Relaxed structures: TiNiSi

Biaxial strain was applied to TiNiSi in the (010) plane. Positive strain is tensile. The atoms and the rest of the lattice relaxed, so that the only stress is the imposed one.

TiNiSi (Pnma), -0.5% biaxial strain in the (010) plane, relaxed in PBEsol (VASP):
{"group": "Pnma", "cell": {"a": 6.062, "b": 3.644, "c": 6.918}, "sites": [["Ni", "4c", 0.1414, 0.25, 0.5594], ["Si", "4c", 0.2341, 0.75, 0.3781], ["Ti", "4c", 0.0223, 0.25, 0.182]]}

TiNiSi (Pnma), -1% biaxial strain in the (010) plane, relaxed in PBEsol (VASP):
{"group": "Pnma", "cell": {"a": 6.032, "b": 3.66, "c": 6.883}, "sites": [["Ni", "4c", 0.1419, 0.25, 0.5589], ["Si", "4c", 0.2342, 0.75, 0.3783], ["Ti", "4c", 0.0217, 0.25, 0.1827]]}

TiNiSi (Pnma), -1.5% biaxial strain in the (010) plane, relaxed in PBEsol (VASP):
{"group": "Pnma", "cell": {"a": 6.001, "b": 3.677, "c": 6.848}, "sites": [["Ni", "4c", 0.1425, 0.25, 0.5585], ["Si", "4c", 0.2343, 0.75, 0.3786], ["Ti", "4c", 0.0211, 0.25, 0.1835]]}

TiNiSi (Pnma), -1.5% biaxial strain in the (010) plane, relaxed in r2SCAN (VASP):
{"group": "Pnma", "cell": {"a": 6.041, "b": 3.692, "c": 6.867}, "sites": [["Ni", "4c", 0.1417, 0.25, 0.5591], ["Si", "4c", 0.2337, 0.75, 0.3794], ["Ti", "4c", 0.0201, 0.25, 0.1836]]}

TiNiSi (Pnma), -1.5% biaxial strain in the (010) plane, other dimensions held, relaxed in PBEsol (VASP):
{"group": "Pnma", "cell": {"a": 6.001, "b": 3.627, "c": 6.848}, "sites": [["Ni", "4c", 0.1419, 0.25, 0.559], ["Si", "4c", 0.2344, 0.75, 0.3779], ["Ti", "4c", 0.0221, 0.25, 0.1821]]}
